Fe14CoNi (Pm-3m)

The starting structure is that of Fe15Co (Pm-3m), with Co replaced by Ni, and the Fe on one of its sites replaced by Co.

Method
VASP relaxed the atoms and the lattice in PBE, with PBE PAW potentials (Fe_pv, Co, Ni_pv), a 520 eV cutoff, Gaussian smearing of 0.1 eV and 5×5×5 k-points along the computed cell's own vectors. The spins are collinear and spin–orbit coupling is left out, so no moment has an orbital part. An atom's moment is the part within a sphere round it, so the atoms' moments needn't add up to the cell's. In a test, such moments on V to Ni lay typically 0.2 to 0.4 μB from measured ordered moments.

Computing times, on virtual CPUs of a shared server
Method | k-points | Work | Runs | Total CPU time
PBE (VASP) | 5×5×5 | 1 cell of 16 atoms, relaxed | 1 | 13 min
A total includes any relaxation, mostly from another method's geometry, and further runs for band edges, spin states, other properties or references, whose cells and meshes can differ.

The PBE formation energy is against the pure elements, each relaxed by the same method, and has no fitted corrections. In a test on known compounds, such values lay typically 0.05 eV per atom from measured enthalpies, and over 0.18 in one case of ten. It doesn't show whether the crystal is stable against other compounds.

Structure
The crystal is cubic (Pm-3m). Its 16-atom cell in POSCAR format:
Fe14CoNi
1.0
5.6881 0 0
0 5.6881 0
0 0 5.6881
Fe Co Ni
14 1 1
Direct
0.5 0 0.5
0.5 0.5 0
0 0.5 0.5
0.5 0 0
0 0 0.5
0 0.5 0
0.2513 0.2513 0.2513
0.2513 0.7487 0.2513
0.2513 0.2513 0.7487
0.7487 0.2513 0.2513
0.7487 0.7487 0.2513
0.2513 0.7487 0.7487
0.7487 0.2513 0.7487
0.7487 0.7487 0.7487
0.5 0.5 0.5
0 0 0

Spin moments in μB, in the same order of atoms:
PBE: 2.32 2.32 2.32 2.32 2.32 2.32 2.51 2.51 2.51 2.51 2.51 2.51 2.51 2.51 1.73 0.94

Results
Property | Method and value
Net spin moment of the 16-atom cell | PBE gives 36.00 μB
Formation energy | PBE gives −0.006 eV/atom
Volume | PBE gives 11.50 Å³ per atom

In PBE the state given has parallel spins, and no gap or one of under 0.1 eV. Its spins started with sizes of 3 μB on Fe, 2.5 μB on Co and 1.5 μB on Ni. The crystal was relaxed from a start with parallel spins. No other order was tried, so the true one is left open. The relaxation kept the symmetry of the atoms and their starting spins. Any distortions of under 0.02 Å were then averaged out.